Relaxed structures: AuCu4Sn

In AuCu4Sn, one Sn atom in 4 was replaced by Si, Ga or In. All runs used one cell of 24 atoms, in which the atoms and the lattice relaxed.

AuCu4Sn (F-43m), relaxed in r2SCAN+SOC:
{"group": "F-43m", "cell": {"a": 6.968}, "sites": [["Au", "4a", 0, 0, 0], ["Cu", "16e", 0.1252, 0.1252, 0.3748], ["Sn", "4d", 0.25, 0.25, 0.75]]}

AuCu4Sn (F-43m), relaxed in HSE06:
{"group": "F-43m", "cell": {"a": 7.042}, "sites": [["Au", "4a", 0, 0, 0], ["Cu", "16e", 0.1253, 0.1253, 0.3747], ["Sn", "4d", 0.25, 0.25, 0.75]]}

Ga substituting for Sn in AuCu4Sn (F-43m), 1 in 4, relaxed in r2SCAN:
{"group": "P-43m", "cell": {"a": 6.942}, "sites": [["Au", "4e", 0.2592, 0.2592, 0.7408], ["Cu", "4e", 0.1247, 0.1247, 0.1247], ["Cu", "12i", 0.1267, 0.3758, 0.3758], ["Ga", "1b", 0.5, 0.5, 0.5], ["Sn", "3d", 0, 0, 0.5]]}

Ga substituting for Sn in AuCu4Sn (F-43m), 1 in 4, relaxed in PBEsol:
{"group": "P-43m", "cell": {"a": 6.907}, "sites": [["Au", "4e", 0.2576, 0.2576, 0.7424], ["Cu", "4e", 0.1249, 0.1249, 0.1249], ["Cu", "12i", 0.1269, 0.3761, 0.3761], ["Ga", "1b", 0.5, 0.5, 0.5], ["Sn", "3d", 0, 0, 0.5]]}

Ga substituting for Sn in AuCu4Sn (F-43m), 1 in 4, relaxed in r2SCAN+SOC:
{"group": "P-43m", "cell": {"a": 6.935}, "sites": [["Au", "4e", 0.259, 0.259, 0.741], ["Cu", "4e", 0.1248, 0.1248, 0.1248], ["Cu", "12i", 0.1267, 0.3759, 0.3759], ["Ga", "1b", 0.5, 0.5, 0.5], ["Sn", "3d", 0, 0, 0.5]]}

Ga substituting for Sn in AuCu4Sn (F-43m), 1 in 4, relaxed in HSE06:
{"group": "P-43m", "cell": {"a": 7.012}, "sites": [["Au", "4e", 0.2588, 0.2588, 0.7412], ["Cu", "4e", 0.1247, 0.1247, 0.1247], ["Cu", "12i", 0.1264, 0.3758, 0.3758], ["Ga", "1b", 0.5, 0.5, 0.5], ["Sn", "3d", 0, 0, 0.5]]}

In substituting for Sn in AuCu4Sn (F-43m), 1 in 4, relaxed in r2SCAN:
{"group": "P-43m", "cell": {"a": 6.969}, "sites": [["Au", "4e", 0.2542, 0.2542, 0.7458], ["Cu", "4e", 0.1245, 0.1245, 0.1245], ["Cu", "12i", 0.1247, 0.3749, 0.3749], ["In", "1b", 0.5, 0.5, 0.5], ["Sn", "3d", 0, 0, 0.5]]}

In substituting for Sn in AuCu4Sn (F-43m), 1 in 4, relaxed in PBEsol:
{"group": "P-43m", "cell": {"a": 6.934}, "sites": [["Au", "4e", 0.2532, 0.2532, 0.7468], ["Cu", "4e", 0.1246, 0.1246, 0.1246], ["Cu", "12i", 0.125, 0.3752, 0.3752], ["In", "1b", 0.5, 0.5, 0.5], ["Sn", "3d", 0, 0, 0.5]]}

In substituting for Sn in AuCu4Sn (F-43m), 1 in 4, relaxed in r2SCAN+SOC:
{"group": "P-43m", "cell": {"a": 6.962}, "sites": [["Au", "4e", 0.2541, 0.2541, 0.7459], ["Cu", "4e", 0.1246, 0.1246, 0.1246], ["Cu", "12i", 0.1247, 0.375, 0.375], ["In", "1b", 0.5, 0.5, 0.5], ["Sn", "3d", 0, 0, 0.5]]}

In substituting for Sn in AuCu4Sn (F-43m), 1 in 4, relaxed in HSE06:
{"group": "P-43m", "cell": {"a": 7.037}, "sites": [["Au", "4e", 0.254, 0.254, 0.746], ["Cu", "4e", 0.1245, 0.1245, 0.1245], ["Cu", "12i", 0.1246, 0.375, 0.375], ["In", "1b", 0.5, 0.5, 0.5], ["Sn", "3d", 0, 0, 0.5]]}
